Relaxed structures: Bi2FeAlO6

In Bi2FeAlO6, every Al atom was replaced by Sc, Ga or In. Each began in the structure of Bi2FeAlO6, and the atoms and the lattice relaxed within its symmetry.

Bi2FeInO6 (R3), spin-polarized, relaxed in PBE (VASP):
{"group": "R3", "cell": {"a": 5.778, "c": 14.562}, "sites": [["Bi", "3a", 0, 0, 0.4976], ["Bi", "3a", 0, 0, 0.9943], ["Fe", "3a", 0, 0, 0.7756], ["In", "3a", 0, 0, 0.2778], ["O", "9b", 0.0116, 0.4225, 0.0519], ["O", "9b", 0.0368, 0.6139, 0.5484]]}

Bi2FeScO6 (R3), held on the lattice of Bi2FeAlO6, spin-polarized, relaxed in PBE (VASP):
{"group": "R3", "cell": {"a": 5.539, "c": 13.851}, "sites": [["Bi", "3a", 0, 0, 0.0082], ["Bi", "3a", 0, 0, 0.5061], ["Fe", "3a", 0, 0, 0.7853], ["O", "9b", 0.0059, 0.4273, 0.047], ["O", "9b", 0.0254, 0.5885, 0.5416], ["Sc", "3a", 0, 0, 0.2805]]}
